Crystal record: CGa4Cl6O (R3m)

This crystal was derived from CB4Cl6O (R3m) by replacing B by Ga.

Method
Structure relaxed by r2SCAN+rVV10 in the program VASP. Also run on that structure: the hybrid HSE06 (VASP). Relaxed separately: rev-vdW-DF2 (VASP).

Computing times, on virtual CPUs of a shared AMD EPYC server
Method | k-points | One run
r2SCAN+rVV10 (VASP) | 4×4×4 | 3.6 min on 4 CPUs
rev-vdW-DF2 (VASP) | 4×4×4 | 2.4 min on 4 CPUs
DD-PBE0 (VASP) | 2×2×2 | 6.1 min on 6 CPUs
HSE06 (VASP) | 2×2×2 | 2.9 min on 6 CPUs
One run is the wall time to compute the 12-atom cell from scratch, at fixed geometry with those k-points, plus any analysis of its bands, orbitals and charges, which differs between methods. One run of DD-PBE0 (VASP) leaves out the run for its permittivity.

An atom moved by 1.3 Å as the cell relaxed, so its bonds may not be those that it was built with. A machine-learned potential finds that this structure, once disturbed, distorts and gains at least 30 meV per atom. The formation energy's elemental references include diamond-cubic C.

Structure
data_CGa4Cl6O
_symmetry_space_group_name_H-M 'R3m'
_symmetry_Int_Tables_number 160
_cell_length_a 12.158
_cell_length_b 12.158
_cell_length_c 6.971
_cell_angle_alpha 90
_cell_angle_beta 90
_cell_angle_gamma 120
loop_
_atom_site_label
_atom_site_fract_x
_atom_site_fract_y
_atom_site_fract_z
Ga1 0 0 0.9371
Ga2 0.4383 0.2192 0.25
C1 0 0 0.2399
O1 0 0 0.4023
Cl1 0.5017 0.0033 0.3122
Cl2 0.1801 0.3602 0.1515

Properties
Property | Method and value
Band gap (eV) | r2SCAN+rVV10 gives 2.88, HSE06 gives 3.56, rev-vdW-DF2 gives 2.47
Formation energy (eV/atom) | r2SCAN+rVV10 gives −0.930, rev-vdW-DF2 gives −0.873
Volume per atom (Å³) | r2SCAN+rVV10 gives 24.79, rev-vdW-DF2 gives 25.35
Harmonic-mean electron mass (m_e) | r2SCAN+rVV10 gives 1.299, rev-vdW-DF2 gives 1.386
Harmonic-mean hole mass (m_e) | r2SCAN+rVV10 gives 1.12, rev-vdW-DF2 gives 1.13

In r2SCAN+rVV10 the gap is indirect; the valence edge is mainly Cl p and Ga p; the conduction edge is mainly C p, Ga p and O p.